Relaxed structures: Y6NiBr10

Films of Y6NiBr10 were cut with (001) or (010) faces. Each has the bulk's composition, and bare surfaces. The in-plane lattice was held at the bulk's, and all atoms relaxed.

Y6NiBr10 (P-1), relaxed in r2SCAN+rVV10:
{"group": "P-1", "cell": {"a": 7.185, "b": 8.979, "c": 8.985, "alpha": 108.5, "beta": 97.23, "gamma": 105.98}, "sites": [["Br", "2i", 0.0883, 0.3714, 0.8193], ["Br", "2i", 0.2063, 0.7316, 0.6402], ["Br", "2i", 0.2662, 0.0867, 0.4657], ["Br", "2i", 0.3687, 0.4675, 0.2777], ["Br", "2i", 0.4493, 0.8166, 0.0891], ["Ni", "1a", 0, 0, 0], ["Y", "2i", 0.0251, 0.6999, 0.9052], ["Y", "2i", 0.1215, 0.0419, 0.7515], ["Y", "2i", 0.3639, 0.1378, 0.1791]]}

The (001) surface of Y6NiBr10 (P-1), 8.3 Å film, relaxed in HSE06:
17
Lattice="7.3009 0.0451 0 -2.35 8.7847 0 0 0 20.6948" pbc="T T F"
Br 2.202 2.371 6.531
Br 5.798 4.301 7.37
Br 2.24 6.281 7.918
Y 0.094 2.022 8.339
Y 3.174 3.775 8.793
Br -1.234 8.146 8.936
Y 0.084 5.483 9.538
Br 4.792 1.381 9.652
Ni 1.127 3.224 10.347
Br 4.763 5.113 11.043
Y 2.17 0.965 11.157
Br 1.137 7.087 11.759
Y 6.381 2.719 11.902
Y 2.16 4.426 12.356
Br 0.013 0.168 12.777
Br 3.757 2.193 13.325
Br 0.052 4.077 14.164

The (001) surface of Y6NiBr10 (P-1), 8.3 Å film, relaxed in PBEsol:
17
Lattice="7.1386 0.0008 0 -2.35 8.6209 0 0 0 20.6948" pbc="T T F"
Br 2.174 2.328 6.566
Br 5.673 4.222 7.374
Br 2.228 6.221 8.004
Y 0.056 1.979 8.326
Y 3.126 3.707 8.815
Br -1.275 7.977 8.913
Br 4.656 1.298 9.642
Y 0.054 5.412 9.555
Ni 1.083 3.152 10.347
Y 2.111 0.893 11.14
Br 4.648 5.008 11.053
Br 1.09 6.948 11.782
Y 6.178 2.599 11.88
Y 2.109 4.325 12.369
Br 7.076 0.085 12.69
Br 3.631 2.084 13.321
Br -0.009 3.977 14.128

The (001) surface of Y6NiBr10 (P-1), 8.3 Å film, relaxed in r2SCAN:
17
Lattice="7.2635 -0.0041 0 -2.397 8.7397 0 0 0 20.6948" pbc="T T F"
Br 2.187 2.368 6.524
Br 5.768 4.258 7.355
Br 2.243 6.283 7.959
Y 0.065 2.003 8.321
Y 3.154 3.751 8.797
Br -1.298 8.087 8.908
Y 0.061 5.466 9.545
Br 4.735 1.321 9.636
Ni 1.099 3.194 10.347
Y 2.138 0.923 11.15
Br 4.727 5.064 11.059
Br 1.1 7.042 11.787
Y 6.308 2.634 11.898
Y 2.134 4.386 12.374
Br 7.219 0.102 12.736
Br 3.695 2.127 13.34
Br 0.012 4.021 14.171

The (001) surface of Y6NiBr10 (P-1), 8.3 Å film, relaxed in r2SCAN+rVV10:
17
Lattice="7.1851 -0.0434 0 -2.4184 8.6469 0 0 0 20.6948" pbc="T T F"
Br 2.175 2.331 6.534
Br 5.701 4.2 7.346
Br 2.239 6.254 7.996
Y 0.042 1.974 8.311
Y 3.125 3.707 8.81
Br -1.346 7.976 8.89
Br 4.658 1.256 9.624
Y 0.047 5.421 9.552
Ni 1.07 3.15 10.347
Y 2.093 0.879 11.143
Br 4.668 5 11.071
Br 1.068 6.97 11.805
Y 6.201 2.549 11.885
Y 2.098 4.326 12.384
Br 7.087 0.002 12.698
Br 3.625 2.056 13.349
Br -0.035 3.968 14.161

The (010) surface of Y6NiBr10 (P-1), 8.1 Å film, relaxed in HSE06:
17
Lattice="9.1341 0.0238 0 -0.8595 7.2502 0 0 0 20.4088" pbc="T T F"
Br 3.82 3.972 6.46
Br 0.157 2.37 7.201
Y 2.814 1.746 7.844
Br 5.407 0.433 8.098
Br 1.042 6.244 8.706
Y 3.728 4.954 9.101
Br 6.56 4.368 9.481
Y 0.337 3.519 9.789
Ni 2.806 2.773 10.204
Y 5.274 2.027 10.619
Br 8.185 1.202 10.927
Y 1.883 0.592 11.308
Br 3.71 6.552 11.702
Br 0.204 5.113 12.311
Y 2.797 3.8 12.564
Br 5.454 3.176 13.208
Br 1.791 1.574 13.949

The (010) surface of Y6NiBr10 (P-1), 8.1 Å film, relaxed in PBEsol:
17
Lattice="8.9672 0.0015 0 -0.8612 7.0865 0 0 0 20.4088" pbc="T T F"
Br 3.719 3.914 6.487
Br 0.101 2.29 7.248
Y 2.751 1.688 7.848
Br 5.346 0.45 8.087
Br 0.981 6.094 8.719
Y 3.647 4.881 9.105
Br 6.439 4.319 9.494
Y 0.287 3.435 9.809
Ni 2.748 2.703 10.204
Y 5.208 1.971 10.6
Br 8.024 1.088 10.914
Y 1.849 0.524 11.303
Br 3.653 6.398 11.69
Br 0.15 4.955 12.322
Y 2.744 3.717 12.561
Br 5.394 3.116 13.161
Br 1.776 1.491 13.922

The (010) surface of Y6NiBr10 (P-1), 8.1 Å film, relaxed in r2SCAN:
17
Lattice="9.0898 -0.0067 0 -0.8795 7.2101 0 0 0 20.4088" pbc="T T F"
Br 3.78 3.96 6.454
Br 0.117 2.337 7.209
Y 2.788 1.72 7.835
Br 5.404 0.447 8.079
Br 1 6.195 8.7
Y 3.699 4.936 9.097
Br 6.522 4.366 9.481
Y 0.307 3.488 9.797
Ni 2.783 2.747 10.204
Y 5.259 2.006 10.611
Br 8.133 1.122 10.928
Y 1.866 0.558 11.312
Br 3.686 6.509 11.708
Br 0.162 5.047 12.33
Y 2.778 3.774 12.573
Br 5.448 3.158 13.2
Br 1.786 1.534 13.955

The (010) surface of Y6NiBr10 (P-1), 8.1 Å film, relaxed in r2SCAN+rVV10:
17
Lattice="8.9853 -0.0231 0 -0.8824 7.1312 0 0 0 20.4088" pbc="T T F"
Br 3.725 3.937 6.458
Br 0.07 2.288 7.228
Y 2.747 1.695 7.833
Br 5.371 0.455 8.066
Br 0.95 6.119 8.697
Y 3.643 4.901 9.099
Br 6.453 4.356 9.483
Y 0.277 3.438 9.809
Ni 2.746 2.711 10.204
Y 5.215 1.984 10.6
Br 8.023 1.043 10.925
Y 1.848 0.522 11.31
Br 3.659 6.435 11.712
Br 0.12 4.968 12.343
Y 2.744 3.728 12.576
Br 5.422 3.135 13.181
Br 1.766 1.485 13.951
